Tetragonal WNb2Rh3 from first principles

WNb2Rh3 was built from TaNb2Rh3 (P4/mmm) by replacing Ta by W.

How was it computed?
r2SCAN: meta-GGA DFT (our DFT code), gave the structure
HSE06: hybrid DFT (our DFT code), relaxed for itself
PBEsol: plane-wave DFT (our DFT code), relaxed for itself
SevenNet-l3i5: machine-learned potential, relaxed for itself

Computing times, on virtual CPUs of a shared Intel Xeon server
Method | k-points | One run
r2SCAN (our DFT code) | 13×13×3 | 2.6 min on 1 CPU
r2SCAN (GPAW) | 13×13×3 | not given
PBEsol (our DFT code) | 13×13×3 | 2 min on 1 CPU
v2-sregTM (VASP) | 13×13×3 | not given
r2SCAN+rVV10 (our DFT code) | 13×13×3 | 1.8 min on 1 CPU
HSE06 (our DFT code) | 11×11×3 | 2 min on 4 CPUs
SevenNet-l3i5 | n/a | 1.1 s on 1 CPU
One run is the wall time to compute the 6-atom cell from scratch, at fixed geometry with those k-points, plus any analysis of its bands, orbitals and charges, which differs between methods.

HSE06 tends to make a metal's bands too wide and its moments too large, so a GGA is often nearer to measurement. The density of states is a broadened average over interpolated bands, and can be 20% or more from the value at the Fermi level itself.

Where are the atoms?
Tetragonal, P4/mmm (No. 123), with a = 2.800 Å, c = 11.696 Å
Nb 2g (0, 0, 0.3331)
Rh 1d (1/2, 1/2, 1/2), 2h (1/2, 1/2, 0.1594)
W 1a (0, 0, 0)

What is known of its stability?
At 0 K, r2SCAN finds no imaginary vibration at the zone centre, though SevenNet-l3i5 finds it unstable, with imaginary vibration in a supercell of 24 atoms (down to 63i cm⁻¹).

What does the calculation predict?
Property | Method and value
Formation energy (eV/atom) | r2SCAN gives −0.349, HSE06 gives −0.432, PBEsol gives −0.346, SevenNet-l3i5 gives −0.269
Volume per atom (Å³) | r2SCAN gives 15.28, HSE06 gives 15.06, PBEsol gives 15.02, SevenNet-l3i5 gives 15.79
Bulk modulus (GPa) | PBEsol gives 266, SevenNet-l3i5 gives 243
Density of states at E_F (states/eV per atom) | r2SCAN gives 0.74, HSE06 gives 0.61, PBEsol gives 0.77
Shear modulus (GPa) | PBEsol gives 105, SevenNet-l3i5 gives 51
Debye temperature from elasticity (K) | PBEsol gives 392, SevenNet-l3i5 gives 277
Highest phonon at Γ (cm⁻¹) | r2SCAN gives 220, HSE06 gives 225, PBEsol gives 223, SevenNet-l3i5 gives 207

It has no band gap in r2SCAN, and the states at the Fermi level are mainly Nb d and Rh d. It has none in HSE06 either.